Relaxed structures: PbSiGe2

One point defect at a time was put into PbSiGe2: Pb-on-Si antisite; Ge vacancy (next to 3 Pb and 1 Si); Pb vacancy. The perfect cell has 28 atoms. Its lattice was held, and the atoms relaxed.

A neutral Pb-on-Si antisite in PbSiGe2 (R3m), 28-atom cell, relaxed in PBEsol (GPAW):
{"group": "R3", "cell": {"a": 11.027, "c": 20.773}, "sites": [["Ge", "3a", 0, 0, 0.0098], ["Ge", "3a", 0, 0, 0.5148], ["Ge", "9b", 0.0472, 0.2362, 0.1964], ["Ge", "9b", 0.0535, 0.2605, 0.6794], ["Ge", "9b", 0.1381, 0.71, 0.0098], ["Ge", "9b", 0.1453, 0.7173, 0.5263], ["Pb", "3a", 0, 0, 0.1417], ["Pb", "3a", 0, 0, 0.6424], ["Pb", "9b", 0.0513, 0.2428, 0.8093], ["Pb", "9b", 0.1393, 0.7176, 0.14], ["Si", "9b", 0.0415, 0.2322, 0.3112], ["Si", "9b", 0.1443, 0.7105, 0.6414]]}

A neutral Ge vacancy (next to 3 Pb and 1 Si) in PbSiGe2 (R3m), 28-atom cell, relaxed in PBEsol (GPAW):
{"group": "R3", "cell": {"a": 11.027, "c": 20.773}, "sites": [["Ge", "3a", 0, 0, 0.0084], ["Ge", "9b", 0.0452, 0.2327, 0.6748], ["Ge", "9b", 0.0666, 0.2502, 0.1929], ["Ge", "9b", 0.1431, 0.7129, 0.0124], ["Ge", "9b", 0.1443, 0.7251, 0.5271], ["Pb", "3a", 0, 0, 0.1403], ["Pb", "9b", 0.0596, 0.2473, 0.808], ["Pb", "9b", 0.179, 0.6986, 0.1471], ["Si", "3a", 0, 0, 0.6307], ["Si", "9b", 0.0464, 0.237, 0.3088], ["Si", "9b", 0.1424, 0.716, 0.6433]]}

A neutral Pb vacancy in PbSiGe2 (R3m), 28-atom cell, relaxed in PBEsol (GPAW):
{"group": "R3", "cell": {"a": 11.027, "c": 20.773}, "sites": [["Ge", "3a", 0, 0, 0.3829], ["Ge", "3a", 0, 0, 0.8795], ["Ge", "9b", 0.0267, 0.1551, 0.0482], ["Ge", "9b", 0.0459, 0.2405, 0.5306], ["Ge", "9b", 0.1425, 0.7143, 0.8693], ["Ge", "9b", 0.1444, 0.7178, 0.3842], ["Pb", "9b", 0.0541, 0.2577, 0.6648], ["Pb", "9b", 0.1471, 0.7408, 0.0022], ["Si", "3a", 0, 0, 0.4992], ["Si", "9b", 0.0455, 0.2309, 0.1631], ["Si", "9b", 0.1456, 0.712, 0.501]]}
